Relaxed structures: TaW2Mo2Si10

The amount of Sn in TaW2Mo2Si10 was varied, by putting it in place of one Si atom (next to 5 Si, 1 Ta and 4 W) in cells of 60, 30 and 15 atoms. In each cell the atoms and the lattice relaxed.

TaW2Mo2Si10 (I4/mmm), relaxed in optB88-vdW (VASP):
{"group": "I4/mmm", "cell": {"a": 3.25, "c": 39.822}, "sites": [["Mo", "4e", 0, 0, 0.2005], ["Si", "4e", 0, 0, 0.0683], ["Si", "4e", 0, 0, 0.134], ["Si", "4e", 0, 0, 0.267], ["Si", "4e", 0, 0, 0.332], ["Si", "4e", 0, 0, 0.4655], ["Ta", "2a", 0, 0, 0], ["W", "4e", 0, 0, 0.3985]]}

TaW2Mo2Si10 (I4/mmm), relaxed in r2SCAN+rVV10 (VASP):
{"group": "I4/mmm", "cell": {"a": 3.211, "c": 39.394}, "sites": [["Mo", "4e", 0, 0, 0.2005], ["Si", "4e", 0, 0, 0.0684], ["Si", "4e", 0, 0, 0.1341], ["Si", "4e", 0, 0, 0.2669], ["Si", "4e", 0, 0, 0.3321], ["Si", "4e", 0, 0, 0.4652], ["Ta", "2a", 0, 0, 0], ["W", "4e", 0, 0, 0.3985]]}

Sn substituting for Si (next to 5 Si, 1 Ta and 4 W) in TaW2Mo2Si10 (I4/mmm), 2.5% Sn, relaxed in r2SCAN (our DFT code):
60
Lattice="-6.4563 0.0001 0.0002 -0.0001 6.4563 -0.0002 1.6146 1.6146 -19.7967" pbc="T T T"
Ta -4.842 1.615 -19.777
Ta -1.614 4.843 -19.777
Ta -1.614 1.615 -19.749
Ta -4.842 4.843 -19.72
Si -3.224 3.225 -18.396
Si -0.004 3.225 -18.396
Si -3.224 6.461 -18.396
Si -0.004 6.461 -18.396
Si -4.842 1.615 -17.068
Si -1.614 1.615 -17.062
Si -4.842 4.843 -17.059
Si -1.614 4.843 -17.068
W -3.227 3.228 -15.761
W -0.001 3.228 -15.761
W -3.227 6.458 -15.761
W -0.001 6.458 -15.762
Si -4.842 1.614 -14.475
Si -1.614 1.614 -14.473
Si -4.842 4.843 -14.475
Si -1.614 4.843 -14.475
Si -3.228 3.229 -13.144
Si 0 3.229 -13.145
Si -3.228 6.457 -13.144
Si 0 6.457 -13.144
Mo -4.843 1.615 -11.864
Mo -1.613 1.615 -11.864
Mo -4.843 4.842 -11.864
Mo -1.613 4.842 -11.864
Si -3.228 3.228 -10.577
Si 0 3.228 -10.578
Si -3.228 6.457 -10.579
Si 0 6.457 -10.577
Si -4.841 1.614 -9.246
Si -1.614 1.614 -9.246
Si -4.841 4.843 -9.246
Si -1.615 4.843 -9.247
Mo -3.228 3.228 -7.965
Mo 0 3.228 -7.957
Mo -3.228 6.457 -7.972
Mo 0 6.457 -7.965
Si -4.839 1.611 -6.676
Si -1.617 1.611 -6.676
Si -4.839 4.846 -6.676
Si -1.617 4.846 -6.676
Si 0 3.228 -5.367
Si -3.228 6.457 -5.363
Si -3.228 3.228 -5.343
Si 0 6.457 -5.343
W -4.805 1.577 -4.069
W -1.651 1.577 -4.069
W -4.805 4.88 -4.069
W -1.651 4.88 -4.069
Si -3.228 3.228 -2.725
Sn 0 3.228 -2.658
Si -3.228 6.456 -2.723
Si 0 6.456 -2.725
Si -4.791 1.564 -1.318
Si -1.665 1.564 -1.318
Si -4.791 4.893 -1.318
Si -1.665 4.893 -1.318

Sn substituting for Si (next to 5 Si, 1 Ta and 4 W) in TaW2Mo2Si10 (I4/mmm), 2.5% Sn, relaxed in PBEsol (our DFT code):
60
Lattice="-6.4342 0.0001 0.0002 -0.0001 6.4342 -0.0002 1.609 1.609 -19.8092" pbc="T T T"
Ta -4.825 1.609 -19.79
Ta -1.608 1.609 -19.76
Ta -1.608 4.826 -19.79
Ta -4.825 4.826 -19.734
Si -3.214 3.215 -18.409
Si -0.002 3.215 -18.409
Si -3.214 6.437 -18.409
Si -0.002 6.437 -18.409
Si -4.825 1.609 -17.084
Si -1.608 1.609 -17.078
Si -4.825 4.826 -17.075
Si -1.608 4.826 -17.084
W -3.216 3.217 -15.77
W 0 3.217 -15.77
W -3.216 6.435 -15.77
W 0 6.435 -15.77
Si -4.825 1.609 -14.481
Si -1.608 1.609 -14.479
Si -4.825 4.826 -14.48
Si -1.608 4.826 -14.481
Si -3.217 3.218 -13.153
Si 0 3.218 -13.154
Si -3.217 6.435 -13.153
Si 0 6.434 -13.153
Mo -4.826 1.61 -11.87
Mo -1.608 1.61 -11.87
Mo -4.826 4.825 -11.87
Mo -1.608 4.825 -11.87
Si -3.217 3.217 -10.581
Si 0 3.217 -10.582
Si -3.217 6.435 -10.584
Si 0 6.435 -10.582
Si -4.825 1.608 -9.254
Si -1.609 1.608 -9.254
Si -4.825 4.827 -9.254
Si -1.609 4.827 -9.254
Mo -3.217 3.217 -7.971
Mo 0 3.217 -7.963
Mo -3.217 6.434 -7.979
Mo 0 6.434 -7.971
Si -4.823 1.606 -6.68
Si -1.611 1.606 -6.68
Si -4.823 4.829 -6.68
Si -1.611 4.829 -6.68
Si 0 3.217 -5.37
Si -3.217 6.434 -5.372
Si -3.217 3.217 -5.349
Si 0 6.434 -5.349
W -4.788 1.571 -4.073
W -1.646 1.571 -4.073
W -4.788 4.863 -4.073
W -1.646 4.863 -4.073
Si -3.217 3.217 -2.72
Sn 0 3.217 -2.659
Si -3.217 6.434 -2.719
Si 0 6.434 -2.72
Si -4.776 1.56 -1.318
Si -1.657 1.56 -1.318
Si -4.776 4.875 -1.318
Si -1.658 4.875 -1.318

Sn substituting for Si (next to 5 Si, 1 Ta and 4 W) in TaW2Mo2Si10 (I4/mmm), 2.5% Sn, relaxed in HSE06 (our DFT code):
60
Lattice="-6.4406 0.0003 0.0001 -0.0003 6.4406 -0.0001 1.6104 1.6104 -19.7779" pbc="T T T"
Ta -4.83 1.611 -19.759
Ta -1.61 4.831 -19.759
Ta -1.61 1.611 -19.73
Ta -4.83 4.831 -19.703
Si -3.215 3.216 -18.375
Si -0.005 3.216 -18.375
Si -3.216 6.446 -18.375
Si -0.005 6.446 -18.375
Si -4.83 1.611 -17.041
Si -1.61 1.61 -17.036
Si -4.83 4.831 -17.032
Si -1.61 4.831 -17.041
W -3.219 3.22 -15.741
W -0.001 3.22 -15.741
W -3.219 6.442 -15.741
W -0.001 6.442 -15.741
Si -4.83 1.61 -14.455
Si -1.61 1.61 -14.453
Si -4.83 4.831 -14.455
Si -1.61 4.831 -14.455
Si -3.22 3.221 -13.12
Si 0 3.221 -13.12
Si -3.22 6.441 -13.12
Si 0 6.441 -13.12
Mo -4.831 1.611 -11.849
Mo -1.609 1.611 -11.849
Mo -4.831 4.83 -11.849
Mo -1.61 4.83 -11.849
Si -3.22 3.22 -10.57
Si 0 3.22 -10.57
Si -3.22 6.441 -10.572
Si 0 6.441 -10.57
Si -4.83 1.61 -9.234
Si -1.611 1.61 -9.234
Si -4.83 4.832 -9.234
Si -1.611 4.831 -9.234
Mo -3.22 3.221 -7.961
Mo 0 3.22 -7.953
Mo -3.221 6.441 -7.968
Mo 0 6.441 -7.961
Si -4.827 1.607 -6.681
Si -1.613 1.607 -6.681
Si -4.827 4.834 -6.681
Si -1.614 4.834 -6.681
Si 0 3.22 -5.365
Si -3.22 6.441 -5.363
Si -3.22 3.221 -5.344
Si 0 6.441 -5.344
W -4.794 1.574 -4.071
W -1.646 1.574 -4.071
W -4.795 4.867 -4.071
W -1.646 4.867 -4.071
Si -3.22 3.221 -2.734
Sn 0 3.22 -2.664
Si -3.221 6.441 -2.733
Si 0 6.441 -2.734
Si -4.78 1.56 -1.322
Si -1.661 1.56 -1.323
Si -4.78 4.881 -1.323
Si -1.661 4.881 -1.323

Sn substituting for Si (next to 5 Si, 1 Ta and 4 W) in TaW2Mo2Si10 (I4/mmm), 5% Sn, relaxed in r2SCAN (our DFT code):
30
Lattice="-3.2376 3.2376 0 -3.2372 -3.2372 0 1.6186 1.6186 19.9174" pbc="T T T"
Ta -3.237 0 0.119
Ta 0 0 0.058
Si -1.619 -1.619 1.45
Si -1.619 1.619 1.45
Si -3.237 0 2.781
Si 0 0 2.768
W -1.619 -1.619 4.077
W -1.619 1.619 4.077
Si -3.237 0 5.365
Si 0 0 5.362
Si -1.619 -1.619 6.697
Si -1.619 1.619 6.697
Mo -3.237 0 7.97
Mo 0 0 7.97
Si -1.619 -1.619 9.26
Si -1.619 1.619 9.258
Si -3.237 0 10.592
Si 0 0 10.592
Mo -1.619 -1.619 11.866
Mo -1.619 1.619 11.866
Si -3.237 0 13.159
Si 0 0 13.159
Si -1.619 -1.619 14.494
Si -1.619 1.619 14.468
W -3.237 0 15.747
W 0 0 15.747
Si -1.619 -1.619 17.154
Sn -1.619 1.619 17.243
Si -3.237 0 18.698
Si 0 0 18.697

Sn substituting for Si (next to 5 Si, 1 Ta and 4 W) in TaW2Mo2Si10 (I4/mmm), 5% Sn, relaxed in PBEsol (our DFT code):
30
Lattice="-3.226 3.226 0 -3.2256 -3.2256 0 1.6128 1.6128 19.928" pbc="T T T"
Ta -3.226 0 0.119
Ta 0 0 0.057
Si -1.613 -1.613 1.45
Si -1.613 1.613 1.45
Si -3.226 0 2.777
Si 0 0 2.765
W -1.613 -1.613 4.081
W -1.613 1.613 4.08
Si -3.226 0 5.372
Si 0 0 5.369
Si -1.613 -1.613 6.7
Si -1.613 1.613 6.7
Mo -3.226 0 7.976
Mo 0 0 7.976
Si -1.613 -1.613 9.267
Si -1.613 1.613 9.265
Si -3.226 0 10.596
Si 0 0 10.596
Mo -1.613 -1.613 11.872
Mo -1.613 1.613 11.872
Si -3.226 0 13.166
Si 0 0 13.166
Si -1.613 -1.613 14.5
Si -1.613 1.613 14.473
W -3.226 0 15.755
W 0 0 15.755
Si -1.613 -1.613 17.172
Sn -1.613 1.613 17.253
Si -3.226 0 18.707
Si 0 0 18.706

Sn substituting for Si (next to 5 Si, 1 Ta and 4 W) in TaW2Mo2Si10 (I4/mmm), 5% Sn, relaxed in HSE06 (our DFT code):
30
Lattice="-3.2291 3.2291 0 -3.2287 -3.2287 0 1.6143 1.6143 19.8975" pbc="T T T"
Ta -3.229 0 0.116
Ta 0 0 0.056
Si -1.614 -1.614 1.45
Si -1.615 1.615 1.451
Si -3.229 0 2.787
Si 0 0 2.776
W -1.614 -1.614 4.078
W -1.615 1.615 4.078
Si -3.229 0 5.366
Si 0 0 5.363
Si -1.614 -1.614 6.702
Si -1.615 1.615 6.701
Mo -3.229 0 7.966
Mo 0 0 7.966
Si -1.614 -1.614 9.25
Si -1.615 1.615 9.248
Si -3.229 0 10.587
Si 0 0 10.586
Mo -1.614 -1.614 11.851
Mo -1.615 1.615 11.852
Si -3.229 0 13.138
Si 0 0 13.138
Si -1.614 -1.614 14.474
Si -1.615 1.615 14.451
W -3.229 0 15.727
W 0 0 15.727
Si -1.614 -1.614 17.127
Sn -1.615 1.615 17.216
Si -3.229 0 18.67
Si 0 0 18.669

Sn substituting for Si (next to 5 Si, 1 Ta and 4 W) in TaW2Mo2Si10 (I4/mmm), 10% Sn, relaxed in r2SCAN (our DFT code):
15
Lattice="0 -3.2478 0 -3.2478 0 0 1.6239 -1.6239 -20.2486" pbc="T T T"
Ta -1.624 -1.624 -20.045
Si 0 -3.248 -18.667
Si -1.624 -1.624 -17.353
W 0 -3.248 -16.055
Si -1.624 -1.624 -14.769
Si 0 -3.248 -13.435
Mo -1.624 -1.624 -12.167
Si 0 -3.248 -10.876
Si -1.624 -1.624 -9.543
Mo 0 -3.248 -8.274
Si -1.624 -1.624 -6.975
Si 0 -3.248 -5.642
W -1.624 -1.624 -4.421
Sn 0 -3.248 -2.744
Si -1.624 -1.624 -1.02

Sn substituting for Si (next to 5 Si, 1 Ta and 4 W) in TaW2Mo2Si10 (I4/mmm), 10% Sn, relaxed in PBEsol (our DFT code):
15
Lattice="0 -3.2352 0 -3.2352 0 0 1.6176 -1.6176 -20.2539" pbc="T T T"
Ta -1.618 -1.618 -20.052
Si 0 -3.235 -18.675
Si -1.618 -1.618 -17.364
W 0 -3.235 -16.058
Si -1.618 -1.618 -14.769
Si 0 -3.235 -13.439
Mo -1.618 -1.618 -12.168
Si 0 -3.235 -10.876
Si -1.618 -1.618 -9.547
Mo 0 -3.235 -8.274
Si -1.618 -1.618 -6.975
Si 0 -3.235 -5.644
W -1.618 -1.618 -4.42
Sn 0 -3.235 -2.742
Si -1.618 -1.618 -1.028

Sn substituting for Si (next to 5 Si, 1 Ta and 4 W) in TaW2Mo2Si10 (I4/mmm), 10% Sn, relaxed in optB88-vdW (VASP):
15
Lattice="0 -3.2797 0 -3.2797 0 0 1.6398 -1.6398 -20.4842" pbc="T T T"
Ta -1.64 -1.64 -20.267
Si 0 -3.28 -18.879
Si -1.64 -1.64 -17.547
W 0 -3.28 -16.237
Si -1.64 -1.64 -14.941
Si 0 -3.28 -13.586
Mo -1.64 -1.64 -12.311
Si 0 -3.28 -11.009
Si -1.64 -1.64 -9.655
Mo 0 -3.28 -8.376
Si -1.64 -1.64 -7.071
Si 0 -3.28 -5.711
W -1.64 -1.64 -4.495
Sn 0 -3.28 -2.779
Si -1.64 -1.64 -1.007

Sn substituting for Si (next to 5 Si, 1 Ta and 4 W) in TaW2Mo2Si10 (I4/mmm), 10% Sn, relaxed in r2SCAN+rVV10 (VASP):
15
Lattice="0 -3.2429 0 -3.2429 0 0 1.6215 -1.6215 -20.2176" pbc="T T T"
Ta -1.621 -1.621 -20.017
Si 0 -3.243 -18.639
Si -1.621 -1.621 -17.326
W 0 -3.243 -16.032
Si -1.621 -1.621 -14.748
Si 0 -3.243 -13.417
Mo -1.621 -1.621 -12.149
Si 0 -3.243 -10.858
Si -1.621 -1.621 -9.527
Mo 0 -3.243 -8.257
Si -1.621 -1.621 -6.96
Si 0 -3.243 -5.63
W -1.621 -1.621 -4.408
Sn 0 -3.243 -2.745
Si -1.621 -1.621 -1.028

Sn substituting for Si (next to 5 Si, 1 Ta and 4 W) in TaW2Mo2Si10 (I4/mmm), 10% Sn, relaxed in HSE06 (our DFT code):
15
Lattice="0 -3.2392 0 -3.2392 0 0 1.6196 -1.6196 -20.2159" pbc="T T T"
Ta -1.62 -1.62 -20.021
Si 0 -3.239 -18.639
Si -1.62 -1.62 -17.316
W 0 -3.239 -16.027
Si -1.62 -1.62 -14.738
Si 0 -3.239 -13.401
Mo -1.62 -1.62 -12.144
Si 0 -3.239 -10.856
Si -1.62 -1.62 -9.519
Mo 0 -3.239 -8.261
Si -1.62 -1.62 -6.969
Si 0 -3.239 -5.633
W -1.62 -1.62 -4.413
Sn 0 -3.239 -2.75
Si -1.62 -1.62 -1.038
